Relaxed structures: VPtNi

One point defect at a time was put into VPtNi: V vacancy (next to 2 Ni, 8 Pt and 2 V); Ni vacancy. The perfect cell has 36 atoms. Its lattice was held, and the atoms relaxed.

A neutral V vacancy (next to 2 Ni, 8 Pt and 2 V) in VPtNi (Pmmm), 36-atom cell, relaxed in PBEsol:
{"group": "Cmmm", "cell": {"a": 7.183, "b": 15.937, "c": 7.97}, "sites": [["Ni", "4i", 0, 0.1757, 0], ["Ni", "4i", 0, 0.3272, 0], ["Ni", "8n", 0, 0.1749, 0.3278], ["Ni", "8n", 0, 0.3283, 0.3322], ["Pt", "8q", 0.243, 0.087, 0.5], ["Pt", "16r", 0.247, 0.0869, 0.1644], ["V", "2b", 0, 0.5, 0], ["V", "4f", 0.25, 0.25, 0.5], ["V", "4k", 0, 0, 0.3183], ["V", "4l", 0, 0.5, 0.3339], ["V", "8m", 0.25, 0.25, 0.1667]]}
